SrMnNiF7 (C2)

The starting structure is that of BaCuFeF7 (C2), with Fe replaced by Mn, Ba replaced by Sr, and Cu replaced by Ni.

VASP relaxed the atoms and the lattice in PBE+U, with PBE PAW potentials (F, Mn_pv, Ni_pv, Sr_sv), a 520 eV cutoff, Gaussian smearing of 0.05 eV, U = 3.9 eV on Mn d, U = 6.2 eV on Ni d and 4×4×5 k-points along the computed cell's own vectors. r2SCAN was run once at that geometry, with no U, from the same starting spins. The spins are collinear and spin–orbit coupling is left out, so no moment has an orbital part. An atom's moment is the part within a sphere round it, so the atoms' moments needn't add up to the cell's. In a test, such moments on V to Ni lay typically 0.2 to 0.4 μB from measured ordered moments. In a test, a search of spin orders like the one below ended with antiparallel spins for three in four known antiferromagnets, and with parallel ones for seven in eight ferromagnets.

Computing times, on virtual CPUs of a shared server
Method | k-points | Work | Runs | Total CPU time
PBE+U (VASP) | 4×4×5 | 1 cell of 20 atoms, relaxed | 14 | 13 h
r2SCAN (VASP) | 4×4×5 | 1 cell of 20 atoms, fixed geometry | 1 | 92 min
A total includes any relaxation, mostly from another method's geometry, and further runs for band edges, spin states, other properties or references, whose cells and meshes can differ.

A machine-learned potential finds that the relaxed structure, once disturbed, distorts and gains about 11 meV per atom or more. The PBE+U formation energy is against the pure elements, each relaxed by the same method but with no U on Mn or Ni. It includes the fitted corrections of Wang et al. (2021) that the Materials Project uses: −0.462 eV for each F, −1.668 eV for each Mn and −2.541 eV for each Ni. In a test on known compounds, such values lay typically 0.05 eV per atom from measured enthalpies, and over 0.18 in one case of ten. It doesn't show whether the crystal is stable against other compounds.

The crystal is monoclinic (C2). Its 20-atom cell in extended XYZ format, in Å:
20
Lattice="5.2884 -4.8025 0.1119 5.2884 4.8025 0.1119 -2.5786 0 5.046" pbc="T T T"
F 5.865 -0.323 1.554
F 2.133 -0.323 3.716
F 3.315 0.298 1.191
F 4.683 0.298 4.079
F 1.265 2.123 2.469
F 6.733 2.123 2.801
F 7.903 -2.16 0.34
F 0.096 -2.16 4.93
F 8.637 0.588 1.51
F -0.639 0.588 3.759
F 0.731 -0.47 1.19
F 7.268 -0.47 4.08
F 3.999 2.87 2.635
F 5.288 -2.884 0.112
Mn 1.663 1.062 0.697
Mn 6.335 1.062 4.572
Ni 7.628 -1.01 2.119
Ni 0.37 -1.01 3.15
Sr 3.999 -1.749 2.635
Sr 5.288 1.548 0.112

Spin moments in μB, in the same order of atoms:
PBE+U: −0.03 −0.03 0.00 0.00 0.02 0.02 −0.04 −0.04 0.03 0.03 −0.03 −0.03 −0.05 0.00 3.82 3.82 −1.84 −1.84 0.00 0.00
r2SCAN: −0.04 −0.04 0.02 0.02 0.02 0.02 −0.04 −0.04 0.03 0.03 −0.02 −0.02 −0.07 0.01 3.75 3.75 −1.77 −1.77 0.00 0.00

Net spin moment of the 20-atom cell: PBE+U gives 4.00 μB, r2SCAN gives 4.00 μB
Formation energy: PBE+U gives −3.050 eV/atom
Volume: PBE+U gives 12.95 Å³ per atom

In PBE+U the state given has antiparallel spins that don't cancel, and a gap at the computed k-points. Its spins started with sizes of 5 μB on Mn and 3 μB on Ni. The crystal was first relaxed from a start with parallel spins, and two other patterns of signs were then tried at that geometry. The lower lay 4 meV per atom of Mn or Ni below the first state, so it was relaxed in its turn and is the one given. The first had parallel spins, with a net moment of 12.00 μB for this cell. So small a difference leaves the true order open. The relaxation kept the symmetry of the atoms and their starting spins. Any distortions of under 0.02 Å were then averaged out.